CaZr2SeO8 (Cmmm)

This crystal was built from CaZr2TeO8 (Cmmm) by replacing Te by Se.

Method
Our DFT code relaxed the cell in HSE06, with our DFT code's soft PAW datasets, plane waves to 420 eV, Gaussian smearing of 0.02 eV. That geometry also served for LAK (VASP). A copy was also relaxed with r2SCAN (our DFT code) and the machine-learned potential MACE-MPA-0.

Computing times, on virtual CPUs of a shared Intel Xeon server
Method | k-points | One run
HSE06 (our DFT code) | 5×5×4 | 2.2 min on 2 CPUs
r2SCAN (our DFT code) | 5×5×4 | 79 s on 1 CPU
LAK (VASP) | 5×5×4 | not given
MS-B86bl (VASP) | 5×5×4 | not given
HISS (our DFT code) | 4×4×3 | 2.1 min on 1 CPU
HSE06+BSE (VASP) | 6×6×4 | not given
MACE-MPA-0 | n/a | under 1 s on 1 CPU
One run is the wall time to compute the 12-atom cell from scratch, at fixed geometry with those k-points, plus any analysis of its bands, orbitals and charges, which differs between methods. Semilocal runs correct the energies, forces and stresses of HISS (our DFT code) for a coarse k-mesh, and a single run's time leaves them out. The time of a method with +BSE in its name includes its semilocal bands and screening, but not the run whose gap it borrows.

Properties
Property | Method and value
Band gap (eV) | HSE06 gives 2.97, r2SCAN gives 1.66, LAK gives 2.02
Formation energy (eV/atom) | HSE06 gives −2.399, r2SCAN gives −2.536, MACE-MPA-0 gives −2.438
Volume per atom (Å³) | HSE06 gives 11.99, r2SCAN gives 12.11, MACE-MPA-0 gives 12.66
Bulk modulus (GPa) | MACE-MPA-0 gives 159
Harmonic-mean electron mass (m_e) | r2SCAN gives 0.748
Harmonic-mean hole mass (m_e) | r2SCAN gives 2.61
Shear modulus (GPa) | MACE-MPA-0 gives 71

In HSE06 the gap is indirect. The hybrid HISS in our DFT code disagrees on the shear modulus, giving 101 GPa. Excitons were added by the Bethe-Salpeter equation (HSE06+BSE, in VASP), on r2SCAN bands moved rigidly to the gap of HSE06. In tests, such excitons' binding energies lay 10 to 90% above those of published calculations. The ions are held still. In a polar crystal their screening weakens the real binding, at times severalfold if it is well under 1 eV. The equation's k-mesh and limited bands can put its refractive index 5% off, or 10% near the absorption edge. HSE06's gap is often 1 to 3 eV too narrow in a wide-gap crystal, and about 1 eV in a thin film, which puts the excitons too low by as much, and an index up to 15% too high. In HSE06+BSE, the lowest direct exciton's binding energy is 0.72 eV and the mean refractive index at 589 nm is 2.10. The binding energy counts from the smallest direct gap, and that exciton is dark or weak.

Stability
At 0 K, HSE06 finds no imaginary vibration at the zone centre.

Structure
data_CaZr2SeO8
_symmetry_space_group_name_H-M 'Cmmm'
_symmetry_Int_Tables_number 65
_cell_length_a 6.549
_cell_length_b 6.764
_cell_length_c 6.497
_cell_angle_alpha 90
_cell_angle_beta 90
_cell_angle_gamma 90
loop_
_atom_site_label
_atom_site_fract_x
_atom_site_fract_y
_atom_site_fract_z
O1 0 0.3213 0
O2 0 0.272 0.5
O3 0.188 0 0.3028
Ca1 0 0 0
Zr1 0 0.5 0.2496
Se1 0 0 0.5

Ca has 6 O at 2.17 to 2.32 Å; Zr has 6 O at 2.02 to 2.24 Å; Se has 6 O at 1.78 to 1.84 Å.